Relaxed structures: MgZnO2

One point defect at a time was put into MgZnO2: O vacancy (site 1 of 2); Mg vacancy. The perfect cell has 32 atoms. Its lattice was held, and the atoms relaxed.

A neutral O vacancy (site 1 of 2) in MgZnO2 (Pmc21), 32-atom cell, relaxed in PBE (VASP):
31
Lattice="0 5.6772 5.2328 0 -5.6772 5.2328 6.6101 0 5.2328" pbc="T T T"
Zn 0 -1.898 2.627
Mg 1.714 0.959 2.583
O 0 3.771 4.533
O 0 -1.872 4.628
O 3.306 -1.864 4.62
O 1.656 0.927 4.564
Mg 1.652 -0.959 5.236
Mg 4.984 -0.968 5.187
Zn 0 1.892 5.202
Zn 3.307 1.9 5.218
Zn 0 -3.718 5.505
O 3.35 -3.796 7.244
O 1.634 -0.928 7.238
O 4.974 -0.914 7.194
O 0 1.888 7.211
O 3.26 1.882 7.244
O 1.637 4.763 7.194
Zn 0 -2.116 7.713
Zn 3.305 -1.875 7.831
Mg 4.896 0.959 7.816
Zn 3.305 3.802 7.831
Mg 1.609 0.967 7.885
O 4.954 0.927 9.797
O 5.003 -4.716 9.897
O 3.304 -1.864 9.853
O 1.607 0.961 9.897
Mg 1.626 -0.968 10.42
Mg 4.958 -0.959 10.469
Zn 3.303 1.9 10.451
O 4.976 -0.928 12.471
Mg 5.001 0.967 13.118

A neutral Mg vacancy in MgZnO2 (Pmc21), 32-atom cell, spin-polarized, relaxed in PBE (VASP):
31
Lattice="0 5.6772 5.2328 0 -5.6772 5.2328 6.6101 0 5.2328" pbc="T T T"
O 0.002 -1.884 4.614
O 3.303 -1.884 4.614
O 1.653 0.958 5
Zn 0.041 -3.811 5.208
Mg 1.653 -0.986 5.221
Mg 4.943 -0.976 5.238
Zn 3.331 1.916 5.23
O 3.449 -3.697 7.138
O 6.466 1.981 7.138
O 1.653 -0.954 7.238
O 4.952 -0.929 7.234
O 1.653 4.539 7.153
O 3.357 1.896 7.259
Mg 1.653 0.979 7.712
Zn 0.015 -1.906 7.846
Zn 3.29 -1.906 7.846
Zn 6.609 -1.878 7.844
Zn 3.306 3.799 7.844
Mg 4.982 0.945 7.869
O 1.653 0.938 9.739
O 3.318 -1.863 9.85
O 6.597 3.814 9.85
O 4.956 -4.759 9.852
O 4.959 0.919 9.852
Mg 1.653 -0.938 10.422
Zn 3.264 1.866 10.441
Mg 4.972 -0.976 10.47
Zn 6.584 1.916 10.463
O 4.963 -0.929 12.467
O 6.559 1.896 12.492
Mg 4.934 0.945 13.101
